Monoclinic Cs3Rb5MnO6 from first principles

The starting structure is that of Rb8SnO6 (P63cm), with Sn replaced by Mn, and the Rb on one of its sites replaced by Cs.

Method
VASP relaxed the atoms and the lattice in PBE+U, with PBE PAW potentials (O, Mn_pv, Rb_sv, Cs_sv), a 520 eV cutoff, Gaussian smearing of 0.05 eV, U = 3.9 eV on Mn d and 4×4×1 k-points along the computed cell's own vectors. r2SCAN was run once at that geometry, with no U, from the same starting spins. The spins are collinear and spin–orbit coupling is left out, so no moment has an orbital part. An atom's moment is the part within a sphere round it, so the atoms' moments needn't add up to the cell's. In a test, such moments on V to Ni lay typically 0.2 to 0.4 μB from measured ordered moments. In a test, a search of spin orders like the one below ended with antiparallel spins for three in four known antiferromagnets, and with parallel ones for seven in eight ferromagnets.

Computing times, on virtual CPUs of a shared Intel Xeon server
Method | k-points | Work | Runs | Total CPU time
PBE+U (VASP) | 4×4×1 | 1 cell of 30 atoms, relaxed | 18 | 19 h
r2SCAN (VASP) | 4×4×1 | 1 cell of 30 atoms, fixed geometry | 1 | 3.5 h
A total includes any relaxation, mostly from another method's geometry, and further runs for band edges, spin states, other properties or references, whose cells and meshes can differ.

The PBE+U formation energy is against the pure elements, each relaxed by the same method but with no U on Mn. It includes the fitted corrections of Wang et al. (2021) that the Materials Project uses: −0.687 eV for each O and −1.668 eV for each Mn. In a test on known compounds, such values lay typically 0.05 eV per atom from measured enthalpies, and over 0.18 in one case of ten. It doesn't show whether the crystal is stable against other compounds.

Results
Property | Method and value
Net spin moment of the 30-atom cell | PBE+U gives 6.00 μB, r2SCAN gives 6.01 μB
Formation energy | PBE+U gives −1.400 eV/atom
Volume | PBE+U gives 27.13 Å³ per atom

In PBE+U the state given has parallel spins, and a gap at the computed k-points. Its spins started with sizes of 5 μB on Mn. The crystal was first relaxed from a start with parallel spins, and one other pattern of signs was then tried at that geometry. The first state was taken further. The other had antiparallel spins that cancel, and lay within 1 meV per atom of Mn of it, above or below. So small a difference leaves the true order open. While the symmetry was kept, the lowest of these states had partly filled d levels and no gap. So it was relaxed again with no symmetry, which lets the d orbitals fill otherwise. That lowered it by 15 meV per atom, and gave the structure and values here. The orders weren't compared again. Any distortions of under 0.02 Å were then averaged out. The crystal started in the space group P63cm and ended in Cc. That change may belong to this one state at 0 K, and need not be seen in a sample.

Structure
The crystal is monoclinic (Cc). Its 30-atom cell in fractional coordinates:
a, b, c = 7.329, 7.329, 17.64 Å; α, β, γ = 89.24°, 90.76°, 120.8°
O 0.7735 0.7533 0.4566
O 0.2459 0.2257 0.9566
O 0.669 0.3396 0.7141
O 0.0072 0.0189 0.5914
O 0.9803 0.9919 0.0914
O 0.6596 0.3302 0.2141
O 0.2315 0.9817 0.4561
O 0.0175 0.7677 0.9561
O 0.7479 0.9971 0.9634
O 0.324 0.6581 0.2121
O 0.3411 0.6752 0.7121
O 0.002 0.2513 0.4634
Mn 0.0047 0.0051 0.4878
Mn 0.994 0.9945 0.9878
Rb 0.6345 0.6356 0.6149
Rb 0.3635 0.3647 0.1149
Rb 0.6666 0.3296 0.9397
Rb 0.6696 0.3326 0.4397
Rb 0.3754 0.006 0.6144
Rb 0.6167 0.9972 0.1145
Rb 0.9932 0.6238 0.1144
Rb 0.3393 0.6655 0.4413
Rb 0.3337 0.6598 0.9413
Rb 0.002 0.3825 0.6145
Cs 0.6868 0.6873 0.2768
Cs 0.3118 0.3124 0.7768
Cs 0.2996 0.9896 0.2788
Cs 0.0095 0.6996 0.7788
Cs 0.6975 0.0068 0.7793
Cs 0.9924 0.3016 0.2793

Spin moments in μB, in the same order of atoms:
PBE+U: −0.04 −0.04 0.00 −0.04 −0.04 0.00 −0.03 −0.03 −0.03 0.00 0.00 −0.03 3.01 3.01 0.00 0.00 0.00 0.00 0.00 0.00 0.00 0.00 0.00 0.00 0.00 0.00 0.00 0.00 0.00 0.00
r2SCAN: 0.02 0.02 0.00 0.02 0.02 0.00 0.03 0.03 0.04 0.00 0.00 0.04 2.72 2.72 0.00 0.00 0.00 0.00 0.00 0.00 0.00 0.00 0.00 0.00 0.00 0.00 0.00 0.00 0.00 0.00